Relaxed structures: VB3

A uniaxial stress strained VB3 along [1-100]. Positive strain is tensile. The atoms and the rest of the lattice relaxed, so that the only stress is the imposed one.

VB3 (R-3m), relaxed in r2SCAN (VASP):
{"group": "R-3m", "cell": {"a": 2.936, "c": 24.979}, "sites": [["B", "6c", 0, 0, 0.1462], ["B", "6c", 0, 0, 0.215], ["B", "6c", 0, 0, 0.334], ["V", "6c", 0, 0, 0.0603]]}

VB3 (R-3m), relaxed in PBEsol (VASP):
{"group": "R-3m", "cell": {"a": 2.924, "c": 24.888}, "sites": [["B", "6c", 0, 0, 0.1461], ["B", "6c", 0, 0, 0.2153], ["B", "6c", 0, 0, 0.3338], ["V", "6c", 0, 0, 0.06]]}

VB3 (R-3m), -1.6% uniaxial strain along [1-100], relaxed in r2SCAN (VASP):
{"group": "C2/m", "cell": {"a": 5.003, "b": 2.942, "c": 8.511, "beta": 101.32}, "sites": [["B", "4i", 0.1461, 0, 0.439], ["B", "4i", 0.1666, 0.5, 0.9979], ["B", "4i", 0.2166, 0, 0.6449], ["V", "4i", 0.06, 0, 0.1814]]}

VB3 (R-3m), -1.6% uniaxial strain along [1-100], relaxed in PBEsol (VASP):
{"group": "C2/m", "cell": {"a": 4.983, "b": 2.931, "c": 8.481, "beta": 101.32}, "sites": [["B", "4i", 0.1462, 0, 0.4389], ["B", "4i", 0.1668, 0.5, 0.9984], ["B", "4i", 0.217, 0, 0.6457], ["V", "4i", 0.0599, 0, 0.1806]]}

VB3 (R-3m), -0.8% uniaxial strain along [1-100], relaxed in r2SCAN (VASP):
{"group": "C2/m", "cell": {"a": 5.044, "b": 2.939, "c": 8.504, "beta": 101.41}, "sites": [["B", "4i", 0.1461, 0, 0.4388], ["B", "4i", 0.1663, 0.5, 0.9979], ["B", "4i", 0.2158, 0, 0.645], ["V", "4i", 0.0601, 0, 0.1811]]}

VB3 (R-3m), -0.8% uniaxial strain along [1-100], relaxed in PBEsol (VASP):
{"group": "C2/m", "cell": {"a": 5.024, "b": 2.927, "c": 8.473, "beta": 101.41}, "sites": [["B", "4i", 0.1461, 0, 0.4386], ["B", "4i", 0.1665, 0.5, 0.9984], ["B", "4i", 0.2162, 0, 0.6458], ["V", "4i", 0.0599, 0, 0.1804]]}

VB3 (R-3m), +0.8% uniaxial strain along [1-100], relaxed in r2SCAN (VASP):
{"group": "C2/m", "cell": {"a": 5.125, "b": 2.932, "c": 8.49, "beta": 101.61}, "sites": [["B", "4i", 0.1464, 0, 0.4382], ["B", "4i", 0.1657, 0.5, 0.9979], ["B", "4i", 0.2141, 0, 0.6451], ["V", "4i", 0.0605, 0, 0.1806]]}

VB3 (R-3m), +0.8% uniaxial strain along [1-100], relaxed in PBEsol (VASP):
{"group": "C2/m", "cell": {"a": 5.105, "b": 2.92, "c": 8.459, "beta": 101.6}, "sites": [["B", "4i", 0.1462, 0, 0.4381], ["B", "4i", 0.1658, 0.5, 0.9985], ["B", "4i", 0.2144, 0, 0.646], ["V", "4i", 0.0602, 0, 0.1799]]}

VB3 (R-3m), +1.6% uniaxial strain along [1-100], relaxed in r2SCAN (VASP):
{"group": "C2/m", "cell": {"a": 5.166, "b": 2.929, "c": 8.485, "beta": 101.73}, "sites": [["B", "4i", 0.1468, 0, 0.4379], ["B", "4i", 0.1655, 0.5, 0.9979], ["B", "4i", 0.2132, 0, 0.6452], ["V", "4i", 0.0608, 0, 0.1804]]}

VB3 (R-3m), +1.6% uniaxial strain along [1-100], relaxed in PBEsol (VASP):
{"group": "C2/m", "cell": {"a": 5.145, "b": 2.917, "c": 8.454, "beta": 101.71}, "sites": [["B", "4i", 0.1466, 0, 0.4378], ["B", "4i", 0.1656, 0.5, 0.9985], ["B", "4i", 0.2134, 0, 0.6461], ["V", "4i", 0.0605, 0, 0.1797]]}

VB3 (R-3m), +1.6% uniaxial strain along [1-100], other dimensions held, relaxed in r2SCAN (VASP):
{"group": "C2/m", "cell": {"a": 5.166, "b": 2.936, "c": 8.502, "beta": 101.69}, "sites": [["B", "4i", 0.1467, 0, 0.438], ["B", "4i", 0.1655, 0.5, 0.9979], ["B", "4i", 0.2134, 0, 0.6451], ["V", "4i", 0.0608, 0, 0.1805]]}

VB3 (R-3m), +1.6% uniaxial strain along [1-100], other dimensions held, relaxed in PBEsol (VASP):
{"group": "C2/m", "cell": {"a": 5.145, "b": 2.924, "c": 8.472, "beta": 101.68}, "sites": [["B", "4i", 0.1464, 0, 0.4378], ["B", "4i", 0.1656, 0.5, 0.9985], ["B", "4i", 0.2136, 0, 0.6459], ["V", "4i", 0.0604, 0, 0.1798]]}
